Relaxed structures: FeCo7Pt8

In FeCo7Pt8, one Pt atom in 24 (site 4 of 4) was replaced by Ni or Pd. All runs used one cell of 48 atoms, in which the atoms and the lattice relaxed.

FeCo7Pt8 (C2/m), spin-polarized, relaxed in PBEsol:
{"group": "C2/m", "cell": {"a": 8.256, "b": 3.77, "c": 13.458, "beta": 95.93}, "sites": [["Co", "2d", 0, 0.5, 0.5], ["Co", "4i", 0.1251, 0, 0.6248], ["Co", "4i", 0.1265, 0.5, 0.1265], ["Co", "4i", 0.2493, 0.5, 0.7493], ["Fe", "2a", 0, 0, 0], ["Pt", "4i", 0.0617, 0, 0.812], ["Pt", "4i", 0.0626, 0.5, 0.313], ["Pt", "4i", 0.1873, 0.5, 0.937], ["Pt", "4i", 0.1874, 0, 0.4378]]}

Ni substituting for Pt (site 4 of 4) in FeCo7Pt8 (C2/m), 1 in 24, spin-polarized, relaxed in PBEsol:
48
Lattice="4.1235 5.6341 0.007 -4.1235 5.6341 -0.007 -1.4512 0 13.3423" pbc="T T T"
Fe 0.003 3.757 0.008
Fe 0.003 7.511 0.008
Pt 2.495 3.754 0.846
Pt 2.495 7.514 0.846
Pt -1.633 5.634 0.86
Co 0.868 1.884 1.705
Co 0.869 5.634 1.693
Co 0.868 9.385 1.705
Pt -0.768 3.744 2.526
Pt 3.35 5.634 2.525
Pt -0.768 7.524 2.526
Co 1.714 3.746 3.355
Co -2.405 5.634 3.404
Co 1.714 7.522 3.355
Pt 0.082 1.835 4.222
Pt 0.088 5.634 4.177
Pt 0.082 9.433 4.222
Co -1.585 3.798 5.009
Co 2.584 5.634 5.049
Co -1.585 7.47 5.009
Pt 0.911 3.746 5.844
Ni -3.214 5.634 5.837
Pt 0.911 7.522 5.844
Co -0.762 5.634 6.633
Co -0.717 1.837 6.666
Co -0.717 9.431 6.666
Pt -2.381 3.799 7.454
Pt 1.736 5.634 7.506
Pt -2.381 7.469 7.454
Co 0.115 3.746 8.332
Co -4.014 5.634 8.268
Co 0.115 7.523 8.332
Pt -1.527 1.89 9.146
Pt -1.527 9.378 9.146
Pt -1.523 5.634 9.155
Co -3.163 3.751 9.978
Co 0.959 5.634 9.996
Co -3.163 7.517 9.978
Pt -0.676 3.754 10.834
Pt -4.796 5.634 10.805
Pt -0.676 7.514 10.834
Co -2.314 1.878 11.645
Co -2.314 9.39 11.645
Co -2.312 5.634 11.655
Pt -3.939 3.764 12.498
Pt 0.185 5.634 12.504
Pt -3.939 7.504 12.498
Fe -5.572 5.634 13.334

Pd substituting for Pt (site 4 of 4) in FeCo7Pt8 (C2/m), 1 in 24, spin-polarized, relaxed in PBEsol:
48
Lattice="4.127 5.651 0.0124 -4.127 5.651 -0.0124 -1.4351 0 13.3745" pbc="T T T"
Fe 0 0 0.002
Fe 0 3.767 0
Fe 0 7.535 0
Pt -1.634 5.651 0.839
Pt 2.49 3.767 0.851
Pt 2.49 7.535 0.851
Co 0.864 1.882 1.696
Co 0.864 5.651 1.699
Co 0.864 9.42 1.696
Pt -0.779 3.765 2.515
Pt 3.35 5.651 2.529
Pt -0.779 7.537 2.515
Co -2.42 5.651 3.343
Co 1.71 3.771 3.363
Co 1.71 7.531 3.363
Pt 0.071 1.879 4.192
Pt 0.056 5.651 4.195
Pt 0.071 9.423 4.192
Co -1.57 3.76 5.016
Co 2.552 5.651 5.019
Co -1.57 7.542 5.016
Pd -3.208 5.651 5.848
Pt 0.919 3.764 5.86
Pt 0.919 7.538 5.86
Co -0.718 1.891 6.686
Co -0.713 5.651 6.695
Co -0.718 9.411 6.686
Pt -2.357 3.772 7.51
Pt 1.785 5.651 7.52
Pt -2.357 7.53 7.51
Co 0.135 3.771 8.356
Co -3.989 5.651 8.352
Co 0.135 7.531 8.356
Pt -1.504 1.886 9.184
Pt -1.505 5.651 9.183
Pt -1.504 9.416 9.184
Co -3.145 3.769 10.013
Co 0.981 5.651 10.023
Co -3.145 7.533 10.013
Pt -4.786 5.651 10.848
Pt -0.655 3.767 10.861
Pt -0.655 7.535 10.861
Co -2.298 1.885 11.68
Co -2.298 5.651 11.678
Co -2.298 9.417 11.68
Pt -3.927 3.769 12.524
Pt 0.201 5.651 12.537
Pt -3.927 7.533 12.524
